Relaxed structures: Ca2ZrTiO6

Hydrostatic pressure was applied to Ca2ZrTiO6. The atoms and the lattice relaxed at each pressure.

Ca2ZrTiO6 (P4/mmm), at 3 GPa, relaxed in PBE (VASP):
{"group": "P4/mmm", "cell": {"a": 4.011, "c": 7.954}, "sites": [["Ca", "2h", 0.5, 0.5, 0.2685], ["O", "2e", 0, 0.5, 0.5], ["O", "2f", 0, 0.5, 0], ["O", "2g", 0, 0, 0.2621], ["Ti", "1b", 0, 0, 0.5], ["Zr", "1a", 0, 0, 0]]}

Ca2ZrTiO6 (P4/mmm), at 6 GPa, relaxed in PBE (VASP):
{"group": "P4/mmm", "cell": {"a": 3.989, "c": 7.91}, "sites": [["Ca", "2h", 0.5, 0.5, 0.2679], ["O", "2e", 0, 0.5, 0.5], ["O", "2f", 0, 0.5, 0], ["O", "2g", 0, 0, 0.2619], ["Ti", "1b", 0, 0, 0.5], ["Zr", "1a", 0, 0, 0]]}

Ca2ZrTiO6 (P4/mmm), at 9 GPa, relaxed in PBE (VASP):
{"group": "P4/mmm", "cell": {"a": 3.968, "c": 7.87}, "sites": [["Ca", "2h", 0.5, 0.5, 0.2674], ["O", "2e", 0, 0.5, 0.5], ["O", "2f", 0, 0.5, 0], ["O", "2g", 0, 0, 0.2617], ["Ti", "1b", 0, 0, 0.5], ["Zr", "1a", 0, 0, 0]]}
